Relaxed structures: GdCuGe

In GdCuGe, every Cu atom was replaced by Ni, Ag or Au. Each began in the structure of GdCuGe, and the atoms and the lattice relaxed within its symmetry.

GdCuGe (P63/mmc), spin-polarized, relaxed in r2SCAN (VASP):
{"group": "P6_3/mmc", "cell": {"a": 4.205, "c": 7.659}, "sites": [["Cu", "2c", "1/3", "2/3", 0.25], ["Gd", "2a", 0, 0, 0], ["Ge", "2d", "1/3", "2/3", 0.75]]}

GdAuGe (P63/mmc), spin-polarized, unstable to distortion according to a learned potential, relaxed in r2SCAN (VASP):
{"group": "P6_3/mmc", "cell": {"a": 4.382, "c": 7.843}, "sites": [["Au", "2c", "1/3", "2/3", 0.25], ["Gd", "2a", 0, 0, 0], ["Ge", "2d", "1/3", "2/3", 0.75]]}

GdAgGe (P63/mmc), held on the lattice of GdCuGe, spin-polarized, relaxed in PBEsol (VASP):
{"group": "P6_3/mmc", "cell": {"a": 4.193, "c": 7.457}, "sites": [["Ag", "2c", "1/3", "2/3", 0.25], ["Gd", "2a", 0, 0, 0], ["Ge", "2d", "1/3", "2/3", 0.75]]}
